Relaxed structures: Hf2Zr2Se5Te3

Biaxial strain was applied to Hf2Zr2Se5Te3 in the (100) plane. Positive strain is tensile. Indices refer to the conventional cell of the ordered crystal (Pm). The atoms and the rest of the lattice relaxed, so that the only stress is the imposed one.

Hf2Zr2Se5Te3 (Pm), -1.2% biaxial strain in the (100) plane, relaxed in PBE+D3(BJ) (VASP):
{"group": "Pm", "cell": {"a": 8.996, "b": 3.723, "c": 9.166, "beta": 92.03}, "sites": [["Hf", "1a", 0.9994, 0, 0.006], ["Hf", "1b", 0.7581, 0.5, 0.2515], ["Se", "1a", 0.4715, 0, 0.7971], ["Se", "1a", 0.964, 0, 0.293], ["Se", "1b", 0.2094, 0.5, 0.0467], ["Se", "1b", 0.7214, 0.5, 0.5387], ["Se", "1b", 0.7908, 0.5, 0.9618], ["Te", "1a", 0.0205, 0, 0.6952], ["Te", "1a", 0.5218, 0, 0.1919], ["Te", "1b", 0.272, 0.5, 0.4457], ["Zr", "1a", 0.5108, 0, 0.51], ["Zr", "1b", 0.2605, 0.5, 0.7623]]}

Hf2Zr2Se5Te3 (Pm), +1.2% biaxial strain in the (100) plane, relaxed in PBE+D3(BJ) (VASP):
{"group": "Pm", "cell": {"a": 9.048, "b": 3.813, "c": 9.214, "beta": 91.89}, "sites": [["Hf", "1a", 0.0069, 0, 0.0007], ["Hf", "1b", 0.2521, 0.5, 0.7589], ["Se", "1a", 0.2962, 0, 0.9571], ["Se", "1a", 0.7987, 0, 0.4611], ["Se", "1b", 0.0489, 0.5, 0.2031], ["Se", "1b", 0.5419, 0.5, 0.7135], ["Se", "1b", 0.9603, 0.5, 0.7995], ["Te", "1a", 0.1888, 0, 0.5306], ["Te", "1a", 0.6929, 0, 0.0265], ["Te", "1b", 0.4422, 0.5, 0.2796], ["Zr", "1a", 0.5098, 0, 0.5105], ["Zr", "1b", 0.7612, 0.5, 0.2588]]}

Hf2Zr2Se5Te3 (Pm), +2.4% biaxial strain in the (100) plane, relaxed in PBE+D3(BJ) (VASP):
{"group": "Pm", "cell": {"a": 9.005, "b": 3.858, "c": 9.324, "beta": 91.6}, "sites": [["Hf", "1a", 0.0074, 0, 0.0013], ["Hf", "1b", 0.2523, 0.5, 0.7593], ["Se", "1a", 0.2974, 0, 0.9535], ["Se", "1a", 0.799, 0, 0.4559], ["Se", "1b", 0.0495, 0.5, 0.2], ["Se", "1b", 0.543, 0.5, 0.7094], ["Se", "1b", 0.9601, 0.5, 0.804], ["Te", "1a", 0.1877, 0, 0.535], ["Te", "1a", 0.6922, 0, 0.0296], ["Te", "1b", 0.441, 0.5, 0.2835], ["Zr", "1a", 0.5096, 0, 0.5104], ["Zr", "1b", 0.7607, 0.5, 0.258]]}

Hf2Zr2Se5Te3 (Pm), +2.4% biaxial strain in the (100) plane, other dimensions held, relaxed in PBE+D3(BJ) (VASP):
{"group": "Pm", "cell": {"a": 9.098, "b": 3.858, "c": 9.324, "beta": 92.1}, "sites": [["Hf", "1a", 0.0076, 0, 0.0012], ["Hf", "1b", 0.252, 0.5, 0.7592], ["Se", "1a", 0.2953, 0, 0.9544], ["Se", "1a", 0.7967, 0, 0.4572], ["Se", "1b", 0.0475, 0.5, 0.2007], ["Se", "1b", 0.5401, 0.5, 0.7102], ["Se", "1b", 0.9622, 0.5, 0.8031], ["Te", "1a", 0.1898, 0, 0.5338], ["Te", "1a", 0.6946, 0, 0.0289], ["Te", "1b", 0.4434, 0.5, 0.2824], ["Zr", "1a", 0.5095, 0, 0.5104], ["Zr", "1b", 0.7611, 0.5, 0.2583]]}
